Computed properties of Sc6Ni2Ga3Sn (I4mm)

This crystal was derived from Sc3PdGa2 (P4/mmm) by replacing 25% of the Ga by Sn in an ordered pattern, then replacing Pd by Ni.

How was it computed?
The DFT code relaxed the cell in r2SCAN, with the DFT code's soft PAW datasets, plane waves to 500 eV, Gaussian smearing of 0.1 eV. A copy was also relaxed with the hybrid HSE06 and PBEsol.

Computing times, on virtual CPUs of a shared AMD EPYC server
Method | k-points | One run
r2SCAN | 7×7×7 | 2 min on 1 CPU
PBEsol | 7×7×7 | 78 s on 1 CPU
r2SCAN (second run) | 7×7×7 | 77 s on 1 CPU
HSE06 | 7×7×7 | 95 s on 16 CPUs
One run is the wall time to compute the 12-atom cell from scratch, at fixed geometry with those k-points, plus any analysis of its bands, orbitals and charges, which differs between methods.

The properties listed below are for a state with no moment on Ni. HSE06 tends to make a metal's bands too wide and its moments too large, so a GGA is often nearer to measurement. The density of states is a broadened average over interpolated bands, and can be 20% or more from the value at the Fermi level itself.

Where are the atoms?
data_Sc6Ni2Ga3Sn
_symmetry_space_group_name_H-M 'I4mm'
_symmetry_Int_Tables_number 107
_cell_length_a 4.502
_cell_length_b 4.502
_cell_length_c 21.722
_cell_angle_alpha 90
_cell_angle_beta 90
_cell_angle_gamma 90
loop_
_atom_site_label
_atom_site_fract_x
_atom_site_fract_y
_atom_site_fract_z
Sc1 0 0.5 0.4933
Sc2 0 0.5 0.182
Sc3 0 0.5 0.3239
Sn1 0 0 0.087
Ga1 0 0 0.5871
Ga2 0 0 0.4082
Ga3 0 0 0.9089
Ni1 0 0 0.2583
Ni2 0 0 0.7521

What does the calculation predict?
Property | r2SCAN | HSE06 | PBEsol
Formation energy (eV/atom) | −0.586 | −0.594 | −0.591
Volume per atom (Å³) | 18.34 | 18.47 | 17.85
Density of states within 0.4 eV of E_F (states/eV per atom) | 0.62 | 0.44 | 0.70

It has no band gap in r2SCAN, and the states at the Fermi level are mainly Sc d. It has none in HSE06 either.

What is known of its stability?
At 0 K, the machine-learned potential MACE-MPA-0 finds it unstable, with imaginary vibration in a supercell of 48 atoms (down to 46i cm⁻¹).